Crystal record: Y2GaAl (Fm-3m)

This crystal was modelled from Sc2GaAl (Fm-3m) by replacing Sc by Y.

How was it computed?
Our DFT code relaxed the cell in r2SCAN, with our DFT code's soft PAW datasets, plane waves to 500 eV, Gaussian smearing of 0.1 eV. A copy was also relaxed with the hybrid HSE06 (our DFT code), PBEsol (our DFT code) and the machine-learned potential MACE-MPA-0.

Computing times, on virtual CPUs of a shared AMD EPYC server
Method | k-points | One run
r2SCAN (our DFT code) | 10×10×10 | 28 s on 1 CPU
PBEsol (our DFT code) | 10×10×10 | 20 s on 1 CPU
r2SCAN (our DFT code, second run) | 10×10×10 | 13 s on 1 CPU
MS-B86bl (VASP) | 10×10×10 | not given
HSE06 (our DFT code) | 8×8×8 | 27 s on 4 CPUs
MACE-MPA-0 | n/a | under 1 s on 1 CPU
One run is the wall time to compute the 4-atom cell from scratch, at fixed geometry with those k-points, plus any analysis of its bands, orbitals and charges, which differs between methods.

The Fermi velocity is from interpolated bands, which at times puts it 10 to 20% too low. HSE06 tends to make a metal's bands too wide and its moments too large, so a GGA is often nearer to measurement. The density of states is a broadened average over interpolated bands, and can be 20% or more from the value at the Fermi level itself.

What does the calculation predict?
Property | r2SCAN | HSE06 | PBEsol | MACE-MPA-0
Formation energy (eV/atom) | −0.549 | −0.563 | −0.527 | −0.509
Volume per atom (Å³) | 23.06 | 23.04 | 22.29 | 23.58
Bulk modulus (GPa) | n/a | 65 | 69 | 65
Density of states at E_F (states/eV per atom) | 0.39 | 0.34 | 0.40 | n/a
Shear modulus (GPa) | n/a | 38 | 36 | 32
Debye temperature from elasticity (K) | n/a | 323 | 312 | 299
Highest phonon at Γ (cm⁻¹) | n/a | 252 | 253 | 226
Mean Fermi velocity (10⁵ m/s) | 5.1 | 5.0 | 4.6 | n/a

It has no band gap in r2SCAN, and the states at the Fermi level are mainly Y d. It has none in HSE06 either.

What is known of its stability?
At 0 K, PBEsol finds no imaginary vibration at the zone centre.

Where are the atoms?
data_Y2GaAl
_symmetry_space_group_name_H-M 'Fm-3m'
_symmetry_Int_Tables_number 225
_cell_length_a 7.172
_cell_length_b 7.172
_cell_length_c 7.172
_cell_angle_alpha 90
_cell_angle_beta 90
_cell_angle_gamma 90
loop_
_atom_site_label
_atom_site_fract_x
_atom_site_fract_y
_atom_site_fract_z
Al1 0 0 0.5
Y1 0.25 0.25 0.25
Ga1 0 0 0